Relaxed structures: FeRh2Ge

The outermost plane of Fe on both faces of a (100) film of FeRh2Ge was replaced by Mn, Co or Ru. The film has 16 atoms in its cell. They relaxed, at the in-plane lattice that an earlier step gave it.

A (100) film of FeRh2Ge, about 8 Å thick (on the ordered crystal's own axes), spin-polarized, relaxed in PBEsol:
16
Lattice="3.9513 0 0 0 6.7484 0 0 0 18.9266" pbc="T T F"
Ge 1.976 0 6.436
Fe 1.976 3.374 6.49
Rh 0 1.626 6.563
Rh 0 5.122 6.563
Ge 0 3.374 8.409
Fe 0 0 8.474
Rh 1.976 1.686 8.492
Rh 1.976 5.063 8.492
Rh 0 1.689 10.435
Rh 0 5.06 10.435
Ge 1.976 0 10.518
Fe 1.976 3.374 10.452
Fe 0 0 12.436
Rh 1.976 1.748 12.364
Rh 1.976 5 12.364
Ge 0 3.374 12.491

A (100) film of FeRh2Ge, about 8 Å thick (on the ordered crystal's own axes), spin-polarized, relaxed in r2SCAN:
16
Lattice="3.9513 0 0 0 6.7484 0 0 0 18.9266" pbc="T T F"
Ge 1.976 0 6.354
Fe 1.976 3.374 6.36
Rh 0 1.577 6.496
Rh 0 5.171 6.496
Ge 0 3.374 8.355
Fe 0 0 8.467
Rh 1.976 1.745 8.46
Rh 1.976 5.003 8.46
Rh 0 1.629 10.466
Fe 1.976 3.374 10.46
Rh 0 5.12 10.466
Ge 1.976 0 10.571
Rh 1.976 1.797 12.431
Rh 1.976 4.951 12.431
Fe 0 0 12.566
Ge 0 3.374 12.572

A (100) film of FeRh2Ge, about 8 Å thick (on the ordered crystal's own axes), with Mn for the outermost Fe, spin-polarized, relaxed in PBEsol:
16
Lattice="3.9513 0 0 0 6.7484 0 0 0 19.0555" pbc="T T F"
Mn 1.976 3.374 6.449
Ge 1.976 0 6.475
Rh 0 1.555 6.629
Rh 0 5.193 6.629
Ge 0 3.374 8.425
Fe 0 0 8.585
Rh 1.976 1.651 8.572
Rh 1.976 5.097 8.572
Rh 0 1.723 10.484
Fe 1.976 3.374 10.47
Rh 0 5.025 10.484
Ge 1.976 0 10.63
Rh 1.976 1.819 12.427
Rh 1.976 4.93 12.427
Mn 0 0 12.607
Ge 0 3.374 12.58

A (100) film of FeRh2Ge, about 8 Å thick (on the ordered crystal's own axes), with Mn for the outermost Fe, spin-polarized, relaxed in r2SCAN:
16
Lattice="3.9513 0 0 0 6.7484 0 0 0 19.0555" pbc="T T F"
Ge 1.976 0 6.415
Mn 1.976 3.374 6.36
Rh 0 1.514 6.551
Rh 0 5.234 6.551
Ge 0 3.374 8.375
Rh 1.976 1.69 8.54
Rh 1.976 5.058 8.54
Fe 0 0 8.568
Rh 0 1.684 10.516
Fe 1.976 3.374 10.488
Rh 0 5.065 10.516
Ge 1.976 0 10.68
Rh 1.976 1.86 12.505
Rh 1.976 4.889 12.505
Ge 0 3.374 12.641
Mn 0 0 12.696

A (100) film of FeRh2Ge, about 8 Å thick (on the ordered crystal's own axes), with Co for the outermost Fe, spin-polarized, relaxed in PBEsol:
16
Lattice="3.9513 0 0 0 6.7484 0 0 0 19.0555" pbc="T T F"
Ge 1.976 0 6.436
Rh 0 1.532 6.668
Rh 0 5.217 6.668
Co 1.976 3.374 6.864
Ge 0 3.374 8.362
Fe 0 0 8.647
Rh 1.976 1.521 8.587
Rh 1.976 5.228 8.587
Fe 1.976 3.374 10.408
Rh 0 1.854 10.468
Rh 0 4.895 10.468
Ge 1.976 0 10.694
Co 0 0 12.192
Rh 1.976 1.843 12.388
Rh 1.976 4.906 12.388
Ge 0 3.374 12.619

A (100) film of FeRh2Ge, about 8 Å thick (on the ordered crystal's own axes), with Co for the outermost Fe, spin-polarized, relaxed in r2SCAN:
16
Lattice="3.9513 0 0 0 6.7484 0 0 0 19.0555" pbc="T T F"
Ge 1.976 0 6.433
Rh 0 1.56 6.589
Co 1.976 3.374 6.6
Rh 0 5.188 6.589
Ge 0 3.374 8.384
Fe 0 0 8.584
Rh 1.976 1.599 8.554
Rh 1.976 5.149 8.554
Rh 0 1.775 10.501
Fe 1.976 3.374 10.471
Rh 0 4.973 10.501
Ge 1.976 0 10.671
Co 0 0 12.455
Rh 1.976 1.814 12.466
Rh 1.976 4.934 12.466
Ge 0 3.374 12.622

A (100) film of FeRh2Ge, about 8 Å thick (on the ordered crystal's own axes), with Ru for the outermost Fe, spin-polarized, relaxed in PBEsol:
16
Lattice="3.9513 0 0 0 6.7484 0 0 0 19.0555" pbc="T T F"
Ge 1.976 0 6.339
Rh 0 1.457 6.686
Rh 0 5.291 6.686
Ru 1.976 3.374 6.82
Ge 0 3.374 8.339
Rh 1.976 1.459 8.577
Rh 1.976 5.29 8.577
Fe 0 0 8.735
Fe 1.976 3.374 10.321
Rh 0 1.916 10.478
Rh 0 4.833 10.478
Ge 1.976 0 10.716
Ru 0 0 12.236
Rh 1.976 1.917 12.37
Rh 1.976 4.832 12.37
Ge 0 3.374 12.717

A (100) film of FeRh2Ge, about 8 Å thick (on the ordered crystal's own axes), with Ru for the outermost Fe, spin-polarized, relaxed in r2SCAN (doubtful):
16
Lattice="3.9513 0 0 0 6.7484 0 0 0 19.0555" pbc="T T F"
Ge 1.976 0 6.349
Rh 0 1.472 6.607
Ru 1.976 3.374 6.633
Rh 0 5.276 6.607
Ge 0 3.374 8.352
Fe 0 0 8.649
Rh 1.976 1.522 8.558
Rh 1.976 5.226 8.558
Fe 1.976 3.374 10.407
Rh 0 1.852 10.498
Rh 0 4.896 10.498
Ge 1.976 0 10.704
Ru 0 0 12.422
Rh 1.976 1.902 12.449
Rh 1.976 4.846 12.449
Ge 0 3.374 12.706
